Relaxed structures: Pd4Au4Bi

Films of Pd4Au4Bi were cut with (100) or (110) faces. Each has the bulk's composition, and bare surfaces. Indices refer to the conventional cell of the ordered crystal (I4/mmm). The in-plane lattice was held at the bulk's, and all atoms relaxed.

Pd4Au4Bi (I4/mmm), relaxed in PBEsol:
{"group": "I4/mmm", "cell": {"a": 8.699, "c": 3.967}, "sites": [["Au", "8i", 0, 0.3357, 0], ["Bi", "2a", 0, 0, 0], ["Pd", "8h", 0.1689, 0.1689, 0.5]]}

Pd4Au4Bi (I4/mmm), relaxed in r2SCAN+SOC:
{"group": "I4/mmm", "cell": {"a": 8.786, "c": 3.983}, "sites": [["Au", "8i", 0, 0.3365, 0], ["Bi", "2a", 0, 0, 0], ["Pd", "8h", 0.1688, 0.1688, 0.5]]}

The (100) surface of Pd4Au4Bi (I4/mmm), 8.7 Å film, relaxed in r2SCAN:
18
Lattice="4.0198 0 0 0 8.7636 0 0 0 20.2878" pbc="T T F"
Au 0 0 6.63
Pd 0 2.815 6.639
Pd 0 5.949 6.639
Bi 2.01 4.382 7.71
Au 2.01 1.402 8.01
Au 2.01 7.361 8.01
Pd 0 2.897 9.415
Pd 0 5.866 9.415
Au 0 0 9.558
Au 2.01 4.382 10.73
Pd 2.01 1.485 10.873
Pd 2.01 7.279 10.873
Au 0 2.98 12.278
Au 0 5.784 12.278
Bi 0 0 12.578
Pd 2.01 1.567 13.649
Pd 2.01 7.196 13.649
Au 2.01 4.382 13.657

The (100) surface of Pd4Au4Bi (I4/mmm), 8.7 Å film, relaxed in PBEsol:
18
Lattice="3.967 0 0 0 8.6991 0 0 0 20.2878" pbc="T T F"
Au 0 0 6.649
Pd 0 2.786 6.659
Pd 0 5.913 6.659
Bi 1.984 4.35 7.735
Au 1.984 1.393 8.026
Au 1.984 7.306 8.026
Pd 0 2.878 9.423
Pd 0 5.821 9.423
Au 0 0 9.547
Au 1.984 4.35 10.74
Pd 1.984 1.471 10.865
Pd 1.984 7.228 10.865
Au 0 2.957 12.262
Au 0 5.742 12.262
Bi 0 0 12.552
Pd 1.984 1.564 13.629
Au 1.984 4.35 13.639
Pd 1.984 7.135 13.629

The (100) surface of Pd4Au4Bi (I4/mmm), 8.7 Å film, relaxed in r2SCAN+SOC:
18
Lattice="3.9828 0 0 0 8.786 0 0 0 20.2878" pbc="T T F"
Au 0 0 6.634
Pd 0 2.789 6.626
Pd 0 5.997 6.626
Bi 1.991 4.393 7.649
Au 1.991 1.398 8.018
Au 1.991 7.388 8.018
Pd 0 2.905 9.411
Pd 0 5.881 9.411
Au 0 0 9.562
Au 1.991 4.393 10.725
Pd 1.991 1.488 10.877
Pd 1.991 7.298 10.877
Au 0 2.995 12.27
Au 0 5.791 12.27
Bi 0 0 12.639
Pd 1.991 1.604 13.662
Au 1.991 4.393 13.654
Pd 1.991 7.182 13.662

The (110) surface of Pd4Au4Bi (I4/mmm), 12.3 Å film, relaxed in r2SCAN:
18
Lattice="6.5146 -0.011 0 -1.2337 3.8258 0 0 0 23.3065" pbc="T T F"
Au 3.86 1.245 6.472
Au 1.421 2.57 6.472
Pd 0 0 6.585
Bi -0.617 1.913 8.497
Pd 1.995 0.643 8.578
Pd 3.285 3.171 8.578
Pd 0 0 10.637
Au 3.928 1.267 10.642
Au 1.353 2.548 10.642
Au 1.97 0.635 12.664
Pd -0.617 1.913 12.67
Au 3.311 3.18 12.664
Pd 3.902 1.258 14.729
Pd 1.379 2.556 14.729
Bi 0 0 14.81
Pd -0.617 1.913 16.722
Au 2.038 0.657 16.835
Au 3.243 3.158 16.835

The (110) surface of Pd4Au4Bi (I4/mmm), 12.3 Å film, relaxed in PBEsol:
18
Lattice="6.4631 0.0001 0 -1.2175 3.7756 0 0 0 23.3065" pbc="T T F"
Au 3.833 1.236 6.521
Au 1.412 2.54 6.521
Pd 0 0 6.619
Bi -0.609 1.888 8.531
Pd 1.986 0.64 8.602
Pd 3.259 3.135 8.602
Pd 0 0 10.646
Au 3.9 1.258 10.649
Au 1.346 2.518 10.649
Au 1.955 0.63 12.657
Pd -0.609 1.888 12.661
Au 3.291 3.145 12.657
Pd 3.868 1.247 14.705
Pd 1.377 2.528 14.705
Bi 0 0 14.776
Pd -0.609 1.888 16.687
Au 2.021 0.652 16.786
Au 3.225 3.124 16.786

The (110) surface of Pd4Au4Bi (I4/mmm), 12.3 Å film, relaxed in r2SCAN+SOC:
18
Lattice="6.524 0.0114 0 -1.2224 3.7906 0 0 0 23.3065" pbc="T T F"
Au 3.86 1.245 6.467
Au 1.442 2.557 6.467
Pd 0 0 6.567
Bi -0.611 1.895 8.486
Pd 2.001 0.645 8.575
Pd 3.301 3.157 8.575
Pd 0 0 10.638
Au 3.935 1.269 10.645
Au 1.367 2.533 10.645
Au 1.978 0.638 12.662
Pd -0.611 1.895 12.669
Au 3.323 3.164 12.662
Pd 3.912 1.261 14.732
Pd 1.39 2.541 14.732
Bi 0 0 14.82
Pd -0.611 1.895 16.74
Au 2.053 0.662 16.839
Au 3.249 3.14 16.839
